Relaxed structures from a DFT study of Ir on Si's site in Si3N4 (P31c)

They can include metastable forms and reference structures, such as a clean host or a free molecule. Learned potentials proposed many of the starting structures, and made any amorphous part.

A periodic cell (IrN48Si35, charge -4, atomic moments summing to 0.8 μB), relaxed in r2SCAN:
84
Lattice="3.8763 -6.7139 5.6197 -7.7525 0 5.6197 -3.8763 -6.7139 -5.6197" pbc="T T T"
N -3.855 -6.731 -4.021
N -2.604 -8.796 -2.557
N -6.354 -6.679 -2.623
N -2.588 -4.613 -2.575
N -1.412 -11.183 -1.351
N -5.162 -9.159 -1.33
N -3.932 -6.654 -1.336
N -8.786 -6.407 -1.294
N -0.979 -6.338 -1.316
N -1.15 -2.619 -1.281
Si -5.511 -6.123 -1.19
N -5.586 -4.401 -1.234
Si -2.558 -5.661 -1.115
Si -3.517 -8.409 -1.036
N -3.033 -9.751 -0.009
Si -6.191 -9.566 -0.022
Si -7.985 -7.261 -0.018
Si -0.391 -7.32 0.031
Si -5.252 -3.231 -0.013
Si -2.311 -2.885 -0.007
Si -1.379 -10.069 0.06
N -6.365 -6.737 0.183
N -2.677 -4.547 0.209
Ir -2.556 -8.023 0.979
N -5.641 -9.009 1.544
N -8.784 -6.99 1.507
N -0.911 -6.781 1.53
N -5.003 -3.964 1.549
N -1.672 -2.298 1.512
N -1.115 -10.89 1.597
Si -5.495 -7.252 1.614
Si -3.569 -4.982 1.646
Si -1.618 -0.559 1.634
Si 0.351 -11.748 1.675
Si -10.297 -7.842 1.665
N -4.004 -6.558 1.668
N -3.863 -11.17 2.526
N -7.728 -4.439 2.453
N 0.054 -4.386 2.662
Si -4.098 -12.841 2.8
Si -2.282 -10.467 2.837
Si -5.197 -10.116 2.808
Si -7.969 -6.131 2.794
Si -0.197 -6.101 2.825
Si -6.161 -3.797 2.8
Si -9.1 -3.444 2.804
Si 1.64 -3.768 2.909
Si -1.342 -3.376 2.855
N -6.468 -11.316 3.007
N -6.356 -6.685 3.002
N 1.445 -6.686 3.029
N -2.618 -4.544 3.028
N -6.53 -2.114 3.049
N -2.594 -8.873 3.15
N -5.587 -4.405 4.342
Si -6.433 -12.289 4.448
N -5.042 -9.311 4.351
Si -3.529 -8.406 4.419
N -1.006 -6.351 4.373
Si -5.523 -6.168 4.432
Si 2.306 -6.147 4.419
Si -2.561 -5.576 4.42
N -3.872 -6.694 4.463
Si -7.424 -1.715 4.469
N -7.762 -9.004 5.297
N 0.001 -8.917 5.298
N -3.919 -2.237 5.306
Si -6.193 -9.59 5.615
Si -0.21 -7.227 5.612
Si -5.24 -3.291 5.631
N -6.335 -6.806 5.779
N 1.448 -6.721 5.813
N -2.686 -4.555 5.819
N -6.502 -11.304 5.853
N -2.658 -8.801 5.878
N -6.517 -2.139 5.859
N -1.029 -6.998 7.15
N -5.569 -9.024 7.16
Si -5.545 -7.279 7.223
N -5.033 -4.078 7.165
Si -2.568 -7.813 7.272
N -3.889 -6.696 7.275
Si -3.559 -4.994 7.26
N -3.831 -6.746 10.079

A periodic cell (IrN48Si35, charge -2, atomic moments summing to 0.7 μB), relaxed in r2SCAN:
84
Lattice="3.8763 -6.7139 5.6197 -7.7525 0 5.6197 -3.8763 -6.7139 -5.6197" pbc="T T T"
Si -5.471 -7.046 -3.977
N -3.738 -6.836 -4.006
N -2.62 -8.872 -2.583
N -2.645 -4.556 -2.605
N -6.415 -6.801 -2.512
N -1.695 -11.236 -1.357
N -4.994 -9.318 -1.272
N -8.815 -6.411 -1.261
N -1.042 -6.325 -1.285
N -5.634 -4.351 -1.282
N -1.163 -2.614 -1.276
Si -3.528 -8.358 -1.195
N -3.911 -6.65 -1.223
Si -5.545 -6.087 -1.189
Si -2.589 -5.536 -1.168
Si -6.144 -9.586 -0.006
Si -7.954 -7.261 -0.013
Si -0.288 -7.215 0.01
Si -5.266 -3.257 -0.021
Si -2.31 -2.812 0.036
N -2.595 -8.535 0.169
N -6.329 -6.7 0.225
N -2.68 -4.525 0.222
Ir -1.346 -10.126 0.435
N -5.567 -9.005 1.54
N -8.732 -7.054 1.535
N -5.048 -4.053 1.524
N -1.688 -2.224 1.544
Si -10.234 -7.928 1.635
Si -5.503 -7.261 1.641
N -1.049 -6.924 1.557
Si -3.569 -4.958 1.646
Si 0.359 -11.854 1.652
N -1.355 -11.713 1.742
Si -2.564 -7.769 1.657
N -3.897 -6.643 1.68
N -3.916 -11.192 2.519
N -7.759 -4.463 2.48
N -0.004 -4.443 2.48
Si -2.294 -10.536 2.691
Si -4.119 -12.885 2.831
Si -5.237 -10.142 2.824
Si -7.976 -6.152 2.81
Si -0.219 -6.12 2.816
Si -6.189 -3.809 2.792
Si 1.59 -3.843 2.844
Si -9.109 -3.419 2.802
Si -1.343 -3.376 2.784
N -6.527 -11.302 3.034
N -2.721 -8.811 3.026
N 1.381 -6.76 2.997
N -6.337 -6.676 3.028
N -2.635 -4.545 3.035
N -6.555 -2.128 3.019
N -1.037 -6.377 4.346
N -5.55 -4.391 4.311
N -5.069 -9.312 4.352
Si -3.591 -8.4 4.45
Si 2.225 -6.18 4.402
Si -5.518 -6.122 4.449
Si -2.564 -5.56 4.446
Si -6.469 -12.301 4.454
N -3.885 -6.687 4.468
Si -7.434 -1.712 4.46
N -7.747 -8.854 5.303
N -0.036 -8.945 5.299
N -3.845 -2.233 5.289
Si -6.226 -9.584 5.63
Si -0.238 -7.263 5.614
Si -5.187 -3.286 5.593
N -2.661 -8.804 5.838
N 1.408 -6.814 5.767
N -6.355 -6.685 5.831
N -2.664 -4.559 5.843
N -6.465 -2.155 5.806
N -6.517 -11.295 5.853
N -5.541 -9.018 7.136
N -1.052 -7.006 7.149
N -5.033 -4.082 7.132
Si -5.533 -7.285 7.233
Si -2.581 -7.819 7.258
N -3.898 -6.697 7.265
Si -3.574 -4.997 7.266
N -3.88 -6.739 10.071

A periodic cell (IrN96Si71, charge -1), relaxed in r2SCAN:
168
Lattice="0 13.4278 0 11.6288 6.7139 0 -3.8763 6.7139 -11.2395" pbc="T T T"
Si 3.646 12.858 -11.237
Si 7.565 19.79 -11.22
Si 2.52 23.568 -11.235
Si 5.445 23.977 -11.231
N -2.846 8.96 -11.085
N 5.217 18.133 -11.083
N 1.255 11.318 -11.019
N 5.296 13.314 -11.023
N 1.211 15.575 -11.021
N -2.617 18.021 -11.028
N 1.43 20.128 -11.021
N 5.069 22.288 -11.022
N -2.416 13.609 -10.95
N 2.716 9.327 -9.701
N -1.653 11.155 -9.716
N 2.846 13.117 -9.703
N -1.143 16.078 -9.704
N 2.185 17.83 -9.703
N -1.025 19.846 -9.713
N 6.745 19.896 -9.691
N 6.069 24.53 -9.696
Si 1.318 12.309 -9.593
Si 6.121 12.849 -9.584
Si -1.62 12.903 -9.587
N 0.017 13.445 -9.582
N 7.773 13.387 -9.602
Si 0.319 15.147 -9.595
Si 7.994 15.1 -9.564
N 6.44 15.715 -9.581
Si -2.545 19.005 -9.602
Si 5.237 19.004 -9.639
Si 2.263 19.565 -9.6
N 3.893 20.134 -9.593
Si 4.193 21.834 -9.597
N 0 8.959 -8.756
N 3.824 15.65 -8.697
N 7.766 22.395 -8.722
Si -0.218 7.27 -8.433
Si 1.572 9.606 -8.431
Si -1.35 10 -8.447
Si 3.646 13.96 -8.414
Si -2.29 16.329 -8.424
Si 5.404 16.28 -8.415
Si 2.503 16.705 -8.418
Si 7.543 20.713 -8.407
Si 6.403 23.415 -8.422
N -2.62 8.83 -8.239
N 1.206 11.293 -8.21
N 5.27 13.391 -8.18
N -2.448 13.458 -8.19
N 1.217 15.558 -8.193
N -2.651 18.011 -8.206
N 5.096 17.995 -8.233
N 1.426 20.17 -8.215
N 5.123 22.257 -8.21
N -1.028 7.03 -6.9
N 2.179 9.028 -6.897
N -1.165 10.808 -6.909
N 6.595 10.812 -6.891
N 2.826 13.722 -6.886
N -1.681 15.749 -6.891
N 6.005 15.73 -6.852
N 2.708 17.542 -6.897
N 6.724 20.451 -6.891
Si 2.246 7.292 -6.786
Si 0.308 11.729 -6.788
Si 8.066 11.737 -6.794
N -0.004 13.43 -6.775
N 7.742 13.437 -6.799
Si -1.63 14.015 -6.774
Si 6.101 14.002 -6.78
Si 1.307 14.557 -6.779
Si 9.063 14.556 -6.804
Si 4.197 18.442 -6.813
N 3.877 20.144 -6.787
Si 5.193 21.266 -6.787
N 3.87 11.19 -5.932
N 0 17.915 -5.924
N 7.743 17.896 -5.936
Si -0.228 6.173 -5.614
Si 2.522 10.156 -5.623
Si 5.446 10.542 -5.618
Si 3.646 12.876 -5.613
Si -1.353 16.88 -5.617
Si 6.384 16.864 -5.616
Si 9.318 17.246 -5.633
Si 1.57 17.261 -5.619
Si 7.522 19.584 -5.621
N 1.419 6.699 -5.396
N 5.079 8.853 -5.405
N 1.242 11.316 -5.404
N 9.003 11.333 -5.415
N 5.288 13.397 -5.389
N 1.201 15.573 -5.395
N 8.952 15.561 -5.417
N 5.109 18.028 -5.412
N 9.165 20.113 -5.406
N -1.179 2.62 -4.097
N -1.03 6.42 -4.078
N 2.72 9.337 -4.094
N 6.053 11.116 -4.085
N 2.836 13.123 -4.08
N 6.59 16.049 -4.083
N 2.185 17.834 -4.082
N 9.957 17.811 -4.115
N 6.705 19.831 -4.102
Si 2.243 6.142 -3.968
N 3.871 6.717 -3.974
Si 4.192 8.419 -3.977
Si 1.302 12.312 -3.979
Si 9.064 12.303 -3.979
Si 6.115 12.847 -3.969
N -0.018 13.43 -3.975
N 7.746 13.43 -3.983
Si 0.287 15.135 -3.98
Si 8.06 15.131 -3.99
Si 5.185 19.02 -3.995
Si 9.985 19.54 -3.991
N 7.715 8.924 -3.201
N 0.011 8.969 -3.146
N 3.88 15.661 -3.149
Si 7.52 7.244 -2.821
Si -0.213 7.289 -2.812
Si 1.579 9.62 -2.822
Si 9.282 9.565 -2.811
Si 6.406 9.98 -2.817
Si 3.642 13.984 -2.805
Si 5.448 16.319 -2.813
Si 2.536 16.694 -2.823
Si 10.279 16.703 -2.822
N 1.434 6.759 -2.578
N 5.112 8.832 -2.586
N 1.206 11.301 -2.595
N 8.935 11.265 -2.629
N 5.281 13.445 -2.585
N 1.24 15.549 -2.609
N 8.987 15.561 -2.61
N 5.107 18.011 -2.606
N 9.123 20.048 -2.612
N 2.801 4.046 -1.286
N 6.722 7.013 -1.277
N 9.71 8.854 -1.328
N 2.216 9.056 -1.3
N 6.614 10.798 -1.281
N 2.828 13.778 -1.256
N 10.612 13.852 -1.276
N 6.047 15.738 -1.278
N 10.469 17.511 -1.28
Si 4.228 5.018 -1.18
N 3.889 6.714 -1.162
Si 9.939 7.215 -1.19
Si 2.271 7.33 -1.159
Si 5.202 7.843 -1.164
Si 0.313 11.718 -1.165
Si 8.112 11.717 -1.169
N -0.021 13.411 -1.167
N 7.751 13.434 -1.193
Si 6.127 14.002 -1.173
Si 1.262 14.562 -1.188
Si 9.046 14.577 -1.178
N 0.26 4.812 -0.485
N 3.89 11.209 -0.323
N 7.738 17.885 -0.314
Ir 10.691 10.118 -0.067
Si 1.642 3.913 -0.025
Si 2.546 10.167 -0.009
Si 5.466 10.548 -0.008
Si 3.661 12.895 -0.003

A periodic cell (IrN96Si71, charge +1), relaxed in r2SCAN:
168
Lattice="0 13.4278 0 11.6288 6.7139 0 -3.8763 6.7139 -11.2395" pbc="T T T"
Si 7.525 19.732 -11.214
N -2.883 8.924 -11.083
N 1.257 11.312 -11.023
N 5.304 13.397 -11.037
N -2.439 13.464 -11.003
N 1.205 15.564 -11.028
N -2.624 18.011 -11.027
N 5.155 18.039 -11.045
N 1.422 20.12 -11.025
N 5.078 22.269 -11.029
N 2.722 9.328 -9.71
N -1.663 11.114 -9.702
N 2.856 13.124 -9.712
N -1.155 16.046 -9.718
N 2.183 17.825 -9.714
N -1.038 19.85 -9.717
N 6.728 19.847 -9.691
N 6.062 24.532 -9.715
Si 1.327 12.304 -9.599
Si 6.115 12.833 -9.603
Si -1.618 12.867 -9.59
N 0.011 13.427 -9.594
N 7.756 13.4 -9.602
Si 0.317 15.131 -9.602
Si -2.55 18.997 -9.606
Si 5.201 19 -9.611
Si 2.25 19.558 -9.604
N 3.883 20.128 -9.603
Si 4.191 21.832 -9.602
Si 8.086 15.07 -9.526
N 6.611 16.007 -9.512
N 0.011 8.946 -8.757
N 3.854 15.666 -8.732
N 7.753 22.38 -8.747
Si -0.214 7.258 -8.433
Si 1.582 9.602 -8.435
Si -1.318 9.987 -8.417
Si 3.651 13.974 -8.428
Si -2.302 16.314 -8.445
Si 2.502 16.707 -8.431
Si 7.532 20.7 -8.413
Si 6.397 23.409 -8.434
Si 5.38 16.332 -8.34
N -2.583 8.808 -8.209
N 1.207 11.289 -8.217
N -2.455 13.445 -8.212
N 5.301 13.456 -8.221
N 1.234 15.543 -8.211
N -2.664 18 -8.217
N 5.079 18.019 -8.198
N 1.425 20.156 -8.217
N 5.121 22.249 -8.218
N -1.018 7.011 -6.9
N 2.182 9.026 -6.902
N -1.155 10.805 -6.895
N 6.589 10.808 -6.907
N 2.844 13.728 -6.899
N -1.687 15.739 -6.918
N 6.029 15.732 -6.851
N 2.709 17.527 -6.902
N 6.721 20.446 -6.895
Si 2.241 7.294 -6.789
Si 0.318 11.727 -6.789
Si 8.06 11.724 -6.798
N -0.002 13.426 -6.786
N 7.753 13.429 -6.795
Si -1.63 14.007 -6.792
Si 6.117 13.997 -6.781
Si 1.315 14.547 -6.791
Si 9.085 14.532 -6.772
Si 4.176 18.453 -6.779
N 3.87 20.149 -6.783
Si 5.191 21.265 -6.79
N 3.872 11.186 -5.939
N 0.002 17.903 -5.941
N 7.747 17.892 -5.937
Si -1.351 16.871 -5.652
Si -0.216 6.159 -5.62
Si 2.524 10.151 -5.627
Si 5.444 10.536 -5.627
Si 3.648 12.871 -5.62
Si 6.393 16.868 -5.599
Si 1.57 17.248 -5.625
Si 9.32 17.24 -5.627
Si 7.525 19.58 -5.628
N 1.423 6.69 -5.401
N 5.082 8.849 -5.407
N 1.247 11.313 -5.406
N 9 11.315 -5.42
N 5.293 13.393 -5.403
N 1.208 15.561 -5.406
N 8.957 15.555 -5.406
N 5.109 18.02 -5.402
N 9.17 20.108 -5.418
N -1.029 6.403 -4.09
N 2.714 9.326 -4.1
N 6.054 11.11 -4.093
N 2.842 13.121 -4.085
N -1.179 16.032 -4.135
N 6.593 16.043 -4.078
N 2.183 17.825 -4.091
N 9.95 17.809 -4.105
N 6.71 19.822 -4.105
Si 2.244 6.132 -3.979
N 3.871 6.709 -3.975
Si 4.185 8.411 -3.987
Si 1.312 12.303 -3.983
Si 9.066 12.303 -3.993
Si 6.116 12.84 -3.978
N -0.012 13.422 -3.978
N 7.747 13.422 -3.983
Si 0.295 15.124 -3.998
Si 8.061 15.122 -3.982
Si 5.184 19.014 -3.986
Si 9.993 19.538 -4.007
N 7.704 8.925 -3.195
N 0.006 8.949 -3.138
N 3.879 15.658 -3.138
Si 9.257 9.587 -2.912
Si 7.509 7.241 -2.831
Si -0.216 7.267 -2.824
Si 1.577 9.6 -2.825
Si 6.379 9.977 -2.824
Si 3.654 13.977 -2.813
Si 5.451 16.311 -2.807
Si 2.532 16.688 -2.834
Si 10.279 16.69 -2.823
N 1.422 6.724 -2.586
N 5.1 8.825 -2.593
N 1.216 11.284 -2.601
N 8.953 11.267 -2.626
N 5.291 13.439 -2.59
N 1.229 15.55 -2.608
N 8.995 15.539 -2.603
N 5.099 18.002 -2.6
N 9.135 20.087 -2.624
N 9.89 8.899 -1.451
N 2.767 4.061 -1.289
N 6.722 7.018 -1.287
N 2.198 9.03 -1.293
N 6.603 10.786 -1.289
N 2.837 13.772 -1.262
N 10.602 13.77 -1.287
N 6.065 15.732 -1.277
N 10.472 17.507 -1.286
Si 4.226 5.014 -1.178
N 3.88 6.706 -1.166
Si 9.991 7.183 -1.227
Si 2.259 7.302 -1.177
Si 5.192 7.837 -1.172
Si 0.325 11.69 -1.175
Si 8.086 11.699 -1.182
N 0.003 13.389 -1.175
N 7.755 13.408 -1.18
Si 6.126 13.995 -1.172
Si 1.281 14.535 -1.21
Si 9.051 14.551 -1.18
N 0.145 4.631 -0.341
N 3.88 11.197 -0.323
N 7.756 17.9 -0.321
Si 1.676 3.857 -0.002
Si 7.528 6.159 -0.01
Ir 10.558 9.987 -0.025
Si 2.539 10.149 -0.012
Si 5.454 10.537 -0.012
Si 3.655 12.883 -0.004
Si 6.41 16.86 -0.003
Si 9.323 17.24 -0.009

A periodic cell (IrN96Si71, charge -3), relaxed in r2SCAN:
168
Lattice="0 13.4278 0 11.6288 6.7139 0 -3.8763 6.7139 -11.2395" pbc="T T T"
Si -2.371 10.525 -11.217
Si 1.619 17.242 -11.232
Si 7.475 19.563 -11.217
Si 2.514 23.577 -11.232
Si 5.456 24.027 -11.203
N 5.3 13.311 -11.123
N 5.145 18.248 -11.05
N -2.56 8.806 -11.001
N 1.229 11.305 -11.013
N -2.476 13.422 -11.019
N 1.222 15.554 -11.018
N -2.578 17.959 -11.042
N 1.447 20.108 -11.024
N 5.078 22.312 -11.016
Ir 6.35 16.637 -10.67
N 2.709 9.339 -9.699
N -1.674 11.117 -9.706
N 2.842 13.129 -9.714
N -1.142 16.031 -9.714
N 2.192 17.826 -9.686
N -0.954 19.765 -9.703
N 6.722 19.896 -9.674
N 6.077 24.623 -9.703
Si 1.318 12.309 -9.599
Si -1.647 12.848 -9.61
Si 6.169 13.123 -9.608
N 7.911 13.302 -9.628
N -0.005 13.425 -9.59
Si 8.101 15.022 -9.61
Si 0.331 15.121 -9.589
Si -2.473 18.923 -9.606
Si 5.224 19.01 -9.562
Si 2.278 19.566 -9.589
N 3.883 20.176 -9.552
Si 4.197 21.857 -9.591
N 6.367 15.04 -9.47
N -0.003 8.942 -8.74
N 3.875 15.665 -8.672
N 7.747 22.405 -8.734
Si 5.529 16.366 -8.524
Si 6.391 23.476 -8.461
Si -0.211 7.249 -8.433
Si 1.564 9.605 -8.431
Si -1.361 9.982 -8.446
Si 3.658 13.97 -8.406
Si -2.297 16.293 -8.433
Si 2.55 16.701 -8.398
Si 7.529 20.722 -8.424
N -2.633 8.831 -8.22
N 1.202 11.292 -8.211
N -2.454 13.467 -8.217
N 1.239 15.549 -8.197
N -2.608 17.973 -8.189
N 1.433 20.168 -8.203
N 5.121 22.292 -8.203
N 5.216 13.296 -8.12
N 5.005 18.057 -8.149
N -1.038 7.022 -6.903
N 2.174 9.04 -6.892
N -1.167 10.801 -6.904
N 6.605 10.808 -6.892
N 2.814 13.718 -6.883
N -1.681 15.728 -6.903
N 6.044 15.772 -6.882
N 2.68 17.541 -6.862
N 6.726 20.473 -6.885
Si 2.242 7.307 -6.777
Si 0.306 11.722 -6.789
Si 8.066 11.738 -6.814
N -0.008 13.421 -6.781
N 7.729 13.435 -6.811
Si -1.635 13.999 -6.79
Si 6.086 14.034 -6.812
Si 1.305 14.553 -6.778
Si 9.047 14.552 -6.806
Si 4.152 18.46 -6.752
Si 5.191 21.286 -6.789
N 3.865 20.175 -6.733
N 3.879 11.192 -5.917
N -0.011 17.914 -5.941
N 7.733 17.905 -5.915
Si -0.235 6.169 -5.62
Si 2.527 10.163 -5.619
Si 5.46 10.547 -5.62
Si 3.656 12.884 -5.622
Si -1.363 16.878 -5.642
Si 6.367 16.87 -5.619
Si 1.546 17.246 -5.603
Si 9.309 17.241 -5.632
Si 7.514 19.593 -5.619
N 1.409 6.701 -5.396
N 5.086 8.862 -5.395
N 1.241 11.314 -5.402
N 8.995 11.333 -5.426
N 5.29 13.43 -5.387
N 1.192 15.559 -5.39
N 8.948 15.557 -5.411
N 5.093 18.034 -5.37
N 9.167 20.102 -5.417
N -1.172 2.631 -4.135
N -1.037 6.415 -4.088
N 2.716 9.33 -4.095
N 6.065 11.119 -4.082
N 2.842 13.119 -4.086
N 6.585 16.06 -4.072
N 2.163 17.826 -4.071
N 9.963 17.798 -4.116
N 6.698 19.843 -4.093
Si 2.23 6.135 -3.971
N 3.86 6.719 -3.954
Si 4.193 8.419 -3.974
Si 1.308 12.305 -3.972
Si 9.06 12.299 -3.986
Si 6.118 12.856 -3.981
N -0.018 13.419 -3.978
N 7.748 13.433 -3.991
Si 0.278 15.131 -3.964
Si 8.057 15.134 -3.98
Si 5.178 19.024 -3.961
Si 9.984 19.53 -3.996
N 7.753 8.934 -3.158
N 0.002 8.945 -3.133
N 3.865 15.669 -3.113
Si 7.536 7.25 -2.817
Si -0.236 7.262 -2.796
Si 1.572 9.591 -2.818
Si 9.35 9.581 -2.799
Si 6.43 9.98 -2.81
Si 3.647 13.976 -2.807
Si 5.436 16.323 -2.8
Si 2.504 16.697 -2.789
Si 10.279 16.696 -2.81
N 1.408 6.732 -2.591
N 5.122 8.834 -2.589
N 1.212 11.275 -2.598
N 8.944 11.279 -2.628
N 5.294 13.452 -2.593
N 1.252 15.513 -2.597
N 8.994 15.549 -2.6
N 5.065 18.008 -2.577
N 9.126 20.036 -2.626
N 10.018 8.9 -1.449
N 2.687 4.095 -1.263
N 6.711 7.005 -1.289
N 2.212 9.007 -1.302
N 6.627 10.798 -1.277
N 2.855 13.703 -1.279
N 10.601 13.774 -1.267
N 6.037 15.742 -1.268
N 10.478 17.503 -1.277
Si 4.161 5.002 -1.151
N 3.867 6.708 -1.156
Si 2.23 7.275 -1.16
Si 9.997 7.26 -1.247
Si 5.192 7.828 -1.17
Si 0.327 11.697 -1.152
Si 8.112 11.742 -1.177
N 0.017 13.38 -1.175
N 7.747 13.455 -1.204
Si 6.128 14.008 -1.173
Si 1.308 14.528 -1.16
Si 9.065 14.572 -1.155
N -0.019 4.497 -0.288
N 3.918 11.164 -0.333
N 7.727 17.887 -0.32
Si 7.536 6.148 -0.012
Si 2.575 10.117 -0.024
Si 3.689 12.852 -0.014

A periodic cell (IrN96Si71, charge -2, atomic moments summing to 0.8 μB), relaxed in r2SCAN:
168
Lattice="0 13.4278 0 11.6288 6.7139 0 -3.8763 6.7139 -11.2395" pbc="T T T"
Si 3.656 12.872 -11.237
Si -0.212 19.604 -11.236
Si 2.526 23.572 -11.225
Si 5.446 23.986 -11.224
N -2.828 8.931 -11.051
N 1.254 11.313 -11.01
N 5.297 13.356 -11.043
N -2.433 13.559 -10.98
N 1.207 15.569 -11.017
Ir 6.841 16.774 -11.044
N -2.611 18.009 -11.031
N 5.185 18.059 -11.02
N 1.435 20.119 -11.011
N 5.065 22.293 -11.016
N 2.714 9.324 -9.693
N -1.697 11.15 -9.739
N 2.841 13.119 -9.702
N -1.15 16.067 -9.71
N 2.173 17.825 -9.688
N -1.016 19.83 -9.704
N 6.758 19.851 -9.723
N 6.062 24.563 -9.698
Si 1.314 12.309 -9.594
Si -1.636 12.886 -9.607
Si 6.12 12.912 -9.584
N 0.006 13.437 -9.585
N 7.792 13.374 -9.605
Si 0.311 15.137 -9.591
Si -2.542 18.994 -9.605
Si 5.243 18.976 -9.619
Si 2.269 19.56 -9.59
N 3.9 20.129 -9.573
Si 4.194 21.83 -9.592
Si 7.974 15.099 -9.542
N 6.362 15.508 -9.428
N -0.011 8.962 -8.758
N 3.795 15.643 -8.654
N 7.747 22.391 -8.739
Si -1.371 10.005 -8.467
Si -0.223 7.273 -8.433
Si 1.563 9.605 -8.43
Si 3.635 13.947 -8.397
Si -2.307 16.318 -8.438
Si 5.376 16.261 -8.352
Si 2.484 16.703 -8.399
Si 7.533 20.698 -8.442
Si 6.394 23.432 -8.434
N -2.628 8.837 -8.225
N 1.2 11.293 -8.208
N -2.454 13.461 -8.207
N 1.195 15.556 -8.183
N -2.654 18.001 -8.208
N 5.092 17.984 -8.197
N 1.424 20.175 -8.213
N 5.12 22.265 -8.207
N 5.241 13.349 -8.144
N -1.033 7.032 -6.9
N 2.172 9.031 -6.893
N -1.176 10.81 -6.917
N 6.595 10.807 -6.89
N 2.809 13.705 -6.872
N -1.695 15.746 -6.906
N 2.696 17.549 -6.883
N 6.722 20.447 -6.906
Si 2.245 7.295 -6.785
Si 0.299 11.726 -6.788
Si 8.06 11.739 -6.799
N -0.017 13.427 -6.774
N 7.732 13.44 -6.796
Si -1.643 14.013 -6.784
Si 6.084 13.995 -6.765
Si 1.297 14.552 -6.771
Si 9.055 14.559 -6.802
N 5.953 15.721 -6.78
Si 4.189 18.443 -6.791
N 3.876 20.148 -6.777
Si 5.195 21.268 -6.789
N 3.87 11.184 -5.92
N -0.003 17.919 -5.943
N 7.728 17.891 -5.923
Si -0.228 6.174 -5.618
Si 2.516 10.158 -5.619
Si 5.45 10.542 -5.612
Si 3.639 12.868 -5.599
Si -1.357 16.885 -5.642
Si 6.367 16.863 -5.584
Si 9.31 17.244 -5.635
Si 1.562 17.261 -5.606
Si 7.515 19.584 -5.625
N 1.419 6.699 -5.4
N 5.085 8.852 -5.402
N 1.235 11.317 -5.401
N 9.001 11.34 -5.421
N 5.282 13.383 -5.37
N 1.202 15.571 -5.393
N 8.945 15.559 -5.41
N 5.101 18.038 -5.387
N 9.161 20.108 -5.412
N -1.175 2.63 -4.138
N -1.031 6.42 -4.085
N 2.72 9.337 -4.094
N 6.06 11.107 -4.075
N 2.834 13.119 -4.065
N 6.594 16.057 -4.055
N 2.179 17.837 -4.073
N 9.955 17.807 -4.116
N 6.705 19.843 -4.1
Si 2.241 6.146 -3.969
N 3.872 6.721 -3.968
Si 4.194 8.421 -3.973
Si 1.296 12.312 -3.972
Si 9.064 12.304 -3.974
Si 6.113 12.839 -3.956
N -0.023 13.432 -3.977
N 7.742 13.43 -3.977
Si 0.28 15.142 -3.975
Si 8.056 15.13 -3.978
Si 5.186 19.027 -3.973
Si 9.979 19.539 -3.988
N 7.743 8.931 -3.179
N 0.003 8.966 -3.151
N 3.881 15.666 -3.138
Si -0.22 7.283 -2.809
Si 7.534 7.25 -2.818
Si 1.573 9.607 -2.822
Si 9.329 9.582 -2.82
Si 6.427 9.976 -2.804
Si 3.641 13.989 -2.792
Si 5.448 16.319 -2.791
Si 2.528 16.697 -2.805
Si 10.274 16.7 -2.816
N 1.44 6.79 -2.599
N 5.122 8.833 -2.586
N 1.204 11.291 -2.595
N 8.944 11.274 -2.623
N 5.283 13.44 -2.572
N 1.247 15.536 -2.609
N 8.982 15.559 -2.6
N 5.107 18.012 -2.587
N 9.123 20.035 -2.604
N 9.928 8.895 -1.434
N 2.797 4.035 -1.269
N 6.722 7.017 -1.278
N 2.219 9.052 -1.301
N 6.623 10.796 -1.27
N 10.608 13.851 -1.278
N 6.054 15.732 -1.261
N 10.471 17.504 -1.275
Si 4.21 5.007 -1.164
N 3.885 6.712 -1.161
Si 2.262 7.321 -1.163
Si 9.97 7.26 -1.209
Si 5.2 7.838 -1.164
Si 0.313 11.711 -1.162
N -0.01 13.394 -1.17
N 7.764 13.418 -1.172
N 2.831 13.778 -1.244
Si 6.138 13.991 -1.161
Si 1.254 14.562 -1.175
Si 9.055 14.572 -1.167
Si 8.142 11.692 -1.139
N 0.223 4.767 -0.75
N 3.896 11.203 -0.321
N 7.739 17.895 -0.308
Si 1.536 3.926 -0.063
Si 11.439 12.95 -0.05
Si 2.55 10.16 -0.013
Si 5.472 10.542 -0.001
